Relaxed structures: YRh3B2

In YRh3B2, one B atom in 12 was replaced by N, S or Cl. All runs used one cell of 36 atoms, in which the atoms and the lattice relaxed.

YRh3B2 (P6/mmm), relaxed in r2SCAN+SOC:
{"group": "P6/mmm", "cell": {"a": 5.386, "c": 3.124}, "sites": [["B", "2c", "1/3", "2/3", 0], ["Rh", "3g", 0, 0.5, 0.5], ["Y", "1a", 0, 0, 0]]}

N substituting for B in YRh3B2 (P6/mmm), 1 in 12, relaxed in r2SCAN:
{"group": "R32", "cell": {"a": 9.289, "c": 18.867}, "sites": [["B", "3a", 0, 0, 0], ["B", "6c", 0, 0, 0.1655], ["B", "6c", 0, 0, 0.3319], ["B", "9d", 0, 0.3388, 0], ["B", "9e", 0, 0.3347, 0.5], ["N", "3b", 0, 0, 0.5], ["Rh", "18f", 0.0002, 0.1652, 0.416], ["Rh", "18f", 0.001, 0.1679, 0.0827], ["Rh", "18f", 0.0016, 0.1676, 0.2486], ["Y", "9d", 0, 0.6672, 0], ["Y", "9e", 0, 0.6649, 0.5]]}

N substituting for B in YRh3B2 (P6/mmm), 1 in 12, relaxed in PBEsol:
{"group": "R32", "cell": {"a": 9.226, "c": 18.792}, "sites": [["B", "3a", 0, 0, 0], ["B", "6c", 0, 0, 0.1651], ["B", "6c", 0, 0, 0.3332], ["B", "9d", 0, 0.3402, 0], ["B", "9e", 0, 0.338, 0.5], ["N", "3b", 0, 0, 0.5], ["Rh", "18f", 0.0007, 0.168, 0.0818], ["Rh", "18f", 0.0008, 0.1656, 0.4182], ["Rh", "18f", 0.0016, 0.1672, 0.2491], ["Y", "9d", 0, 0.6647, 0], ["Y", "9e", 0, 0.6614, 0.5]]}

N substituting for B in YRh3B2 (P6/mmm), 1 in 12, relaxed in r2SCAN+SOC:
{"group": "R32", "cell": {"a": 9.29, "c": 18.868}, "sites": [["B", "3a", 0, 0, 0], ["B", "6c", 0, 0, 0.1655], ["B", "6c", 0, 0, 0.3319], ["B", "9d", 0, 0.3386, 0], ["B", "9e", 0, 0.3346, 0.5], ["N", "3b", 0, 0, 0.5], ["Rh", "18f", 0.0002, 0.1652, 0.4159], ["Rh", "18f", 0.001, 0.1679, 0.0828], ["Rh", "18f", 0.0015, 0.1676, 0.2486], ["Y", "9d", 0, 0.6673, 0], ["Y", "9e", 0, 0.665, 0.5]]}

N substituting for B in YRh3B2 (P6/mmm), 1 in 12, relaxed in HSE06:
{"group": "R32", "cell": {"a": 9.331, "c": 18.438}, "sites": [["B", "3a", 0, 0, 0], ["B", "6c", 0, 0, 0.1651], ["B", "6c", 0, 0, 0.3289], ["B", "9d", 0, 0.3383, 0], ["B", "9e", 0, 0.3269, 0.5], ["N", "3b", 0, 0, 0.5], ["Rh", "18f", 0.0002, 0.1635, 0.5875], ["Rh", "18f", 0.0025, 0.169, 0.0831], ["Rh", "18f", 0.0026, 0.1691, 0.247], ["Y", "9d", 0, 0.6696, 0], ["Y", "9e", 0, 0.6705, 0.5]]}

N substituting for B in YRh3B2 (P6/mmm), 1 in 12, relaxed in HSE12s:
{"group": "R32", "cell": {"a": 9.32, "c": 18.348}, "sites": [["B", "3a", 0, 0, 0], ["B", "6c", 0, 0, 0.1649], ["B", "6c", 0, 0, 0.3285], ["B", "9d", 0, 0.3387, 0], ["B", "9e", 0, 0.3264, 0.5], ["N", "3b", 0, 0, 0.5], ["Rh", "18f", 0.0001, 0.1632, 0.588], ["Rh", "18f", 0.0027, 0.1692, 0.083], ["Rh", "18f", 0.0029, 0.1692, 0.2466], ["Y", "9d", 0, 0.6701, 0], ["Y", "9e", 0, 0.6719, 0.5]]}

S substituting for B in YRh3B2 (P6/mmm), 1 in 12, relaxed in r2SCAN:
{"group": "R32", "cell": {"a": 9.333, "c": 19.111}, "sites": [["B", "3a", 0, 0, 0], ["B", "6c", 0, 0, 0.1711], ["B", "6c", 0, 0, 0.3275], ["B", "9d", 0, 0.3155, 0], ["B", "9e", 0, 0.3306, 0.5], ["Rh", "18f", 0, 0.1696, 0.2492], ["Rh", "18f", 0.0025, 0.1661, 0.09], ["Rh", "18f", 0.0042, 0.1704, 0.5957], ["S", "3b", 0, 0, 0.5], ["Y", "9d", 0, 0.6831, 0], ["Y", "9e", 0, 0.6709, 0.5]]}

S substituting for B in YRh3B2 (P6/mmm), 1 in 12, relaxed in PBEsol:
{"group": "R32", "cell": {"a": 9.27, "c": 18.987}, "sites": [["B", "3a", 0, 0, 0], ["B", "6c", 0, 0, 0.1711], ["B", "6c", 0, 0, 0.3275], ["B", "9d", 0, 0.3147, 0], ["B", "9e", 0, 0.3262, 0.5], ["Rh", "18f", 0.0001, 0.1698, 0.2495], ["Rh", "18f", 0.0027, 0.1664, 0.0896], ["Rh", "18f", 0.0037, 0.1699, 0.5944], ["S", "3b", 0, 0, 0.5], ["Y", "9d", 0, 0.6809, 0], ["Y", "9e", 0, 0.6686, 0.5]]}

S substituting for B in YRh3B2 (P6/mmm), 1 in 12, relaxed in r2SCAN+SOC:
{"group": "R32", "cell": {"a": 9.332, "c": 19.113}, "sites": [["B", "3a", 0, 0, 0], ["B", "6c", 0, 0, 0.1711], ["B", "6c", 0, 0, 0.3275], ["B", "9d", 0, 0.3155, 0], ["B", "9e", 0, 0.3305, 0.5], ["Rh", "18f", 0, 0.1696, 0.2492], ["Rh", "18f", 0.0025, 0.1661, 0.09], ["Rh", "18f", 0.0041, 0.1704, 0.5957], ["S", "3b", 0, 0, 0.5], ["Y", "9d", 0, 0.683, 0], ["Y", "9e", 0, 0.671, 0.5]]}

S substituting for B in YRh3B2 (P6/mmm), 1 in 12, relaxed in HSE06:
{"group": "R32", "cell": {"a": 9.313, "c": 18.926}, "sites": [["B", "3a", 0, 0, 0], ["B", "6c", 0, 0, 0.1715], ["B", "6c", 0, 0, 0.3273], ["B", "9d", 0, 0.3146, 0], ["B", "9e", 0, 0.3294, 0.5], ["Rh", "18f", 0.0001, 0.1698, 0.2494], ["Rh", "18f", 0.003, 0.1663, 0.091], ["Rh", "18f", 0.0045, 0.1699, 0.5955], ["S", "3b", 0, 0, 0.5], ["Y", "9d", 0, 0.685, 0], ["Y", "9e", 0, 0.6696, 0.5]]}

S substituting for B in YRh3B2 (P6/mmm), 1 in 12, relaxed in HSE12s:
{"group": "R32", "cell": {"a": 9.293, "c": 18.878}, "sites": [["B", "3a", 0, 0, 0], ["B", "6c", 0, 0, 0.1715], ["B", "6c", 0, 0, 0.3273], ["B", "9d", 0, 0.3152, 0], ["B", "9e", 0, 0.3301, 0.5], ["Rh", "18f", 0.0001, 0.1697, 0.2494], ["Rh", "18f", 0.0031, 0.1664, 0.0912], ["Rh", "18f", 0.0046, 0.1698, 0.5957], ["S", "3b", 0, 0, 0.5], ["Y", "9d", 0, 0.6852, 0], ["Y", "9e", 0, 0.6696, 0.5]]}

Cl substituting for B in YRh3B2 (P6/mmm), 1 in 12, relaxed in r2SCAN (doubtful: the result may have an error that comes from the set-up or the analysis):
36
Lattice="2.6947 -4.6991 -6.501 -5.417 -0.0167 -6.5005 2.6722 4.6268 -6.458" pbc="T T T"
Y 0.124 -0.173 -16.217
Rh -1.392 -2.314 -15.103
Rh 2.69 -0.069 -14.517
Rh -1.435 2.298 -14.35
Y -2.693 -4.651 -12.972
Cl -2.364 -1.815 -12.989
Y -0.074 -0.12 -13.005
B 2.57 -1.635 -12.934
B -2.753 1.405 -12.883
Rh 1.282 2.281 -11.661
Rh 2.62 -0.042 -11.583
Rh 1.239 -2.384 -11.388
Rh -1.377 2.253 -11.417
Rh -2.793 -0.048 -11.135
Rh -1.453 -2.417 -10.875
B 2.655 -1.483 -9.938
B -2.662 1.521 -9.8
B 0.01 -3.217 -9.676
Y -0.121 0.022 -9.747
B 2.02 1.876 -9.716
B 0.325 2.855 -9.717
B -2.843 -1.641 -9.539
Rh 2.618 0.15 -8.707
Rh 1.302 -2.321 -8.341
Rh -1.377 -2.34 -8.068
Rh -2.771 0.038 -8.093
Rh -1.37 2.292 -8.144
Rh 1.301 2.312 -7.772
B 0.068 -3.078 -6.59
B -2.751 -1.486 -6.543
Y 0.212 -0.165 -6.488
B -2.302 1.282 -6.488
Rh 1.301 2.299 -4.908
Rh -2.708 -0.023 -4.828
Rh 1.141 -2.406 -4.27
Y -0.117 0.03 -3.228

Cl substituting for B in YRh3B2 (P6/mmm), 1 in 12, relaxed in PBEsol (doubtful: the result may have an error that comes from the set-up or the analysis):
36
Lattice="2.6801 -4.6485 -6.4266 -5.3651 -0.0029 -6.4265 2.6679 4.6216 -6.4121" pbc="T T T"
Y 0.125 -0.108 -16.056
Rh -1.349 -2.253 -14.915
Rh 2.693 -0.015 -14.367
Rh -1.402 2.342 -14.265
Y -0.063 -0.074 -12.879
Y -2.667 -4.587 -12.821
Cl -2.336 -1.772 -12.849
B 2.557 -1.585 -12.795
B -2.708 1.375 -12.794
Rh 1.287 2.298 -11.541
Rh 2.605 -0.008 -11.42
Rh -1.352 2.27 -11.319
Rh 1.241 -2.338 -11.244
Rh -2.745 -0.027 -11.048
Rh -1.423 -2.38 -10.783
B 2.652 -1.446 -9.821
Y -0.085 0.054 -9.655
B -2.613 1.542 -9.711
B 0.024 -3.182 -9.561
B 2.092 1.857 -9.629
B 0.33 2.875 -9.63
B -2.8 -1.597 -9.451
Rh 2.619 0.16 -8.522
Rh 1.318 -2.282 -8.224
Rh -1.341 2.316 -8.08
Rh -1.35 -2.299 -7.982
Rh -2.732 0.067 -8.022
Rh 1.307 2.334 -7.716
B 0.119 -3.017 -6.48
B -2.729 -1.453 -6.477
Y 0.17 -0.114 -6.423
B -2.311 1.325 -6.423
Rh 1.301 2.295 -4.865
Rh -2.689 -0.019 -4.772
Rh 1.157 -2.373 -4.322
Y -0.103 0.022 -3.191

Cl substituting for B in YRh3B2 (P6/mmm), 1 in 12, relaxed in r2SCAN+SOC (doubtful: the result may have an error that comes from the set-up or the analysis):
36
Lattice="2.6941 -4.6984 -6.5009 -5.4163 -0.0165 -6.5007 2.6723 4.6278 -6.4588" pbc="T T T"
Y 0.124 -0.171 -16.218
Rh -1.392 -2.312 -15.103
Rh 2.69 -0.068 -14.517
Rh -1.435 2.3 -14.355
Y -2.694 -4.651 -12.972
Cl -2.365 -1.816 -12.989
Y -0.075 -0.117 -13.005
B 2.571 -1.633 -12.933
B -2.753 1.404 -12.886
Rh 1.283 2.283 -11.66
Rh 2.619 -0.041 -11.58
Rh 1.239 -2.383 -11.387
Rh -1.377 2.254 -11.418
Rh -2.791 -0.047 -11.136
Rh -1.452 -2.416 -10.875
B 2.654 -1.482 -9.938
B -2.66 1.522 -9.8
B 0.01 -3.218 -9.677
Y -0.12 0.023 -9.747
B 2.024 1.875 -9.718
B 0.324 2.857 -9.717
B -2.843 -1.639 -9.54
Rh 2.618 0.15 -8.702
Rh 1.302 -2.321 -8.341
Rh -1.377 -2.339 -8.068
Rh -2.77 0.039 -8.093
Rh -1.37 2.293 -8.143
Rh 1.301 2.313 -7.775
B 0.068 -3.077 -6.589
B -2.752 -1.487 -6.544
Y 0.21 -0.163 -6.488
B -2.303 1.284 -6.488
Rh 1.301 2.3 -4.908
Rh -2.708 -0.023 -4.83
Rh 1.142 -2.405 -4.276
Y -0.117 0.03 -3.229
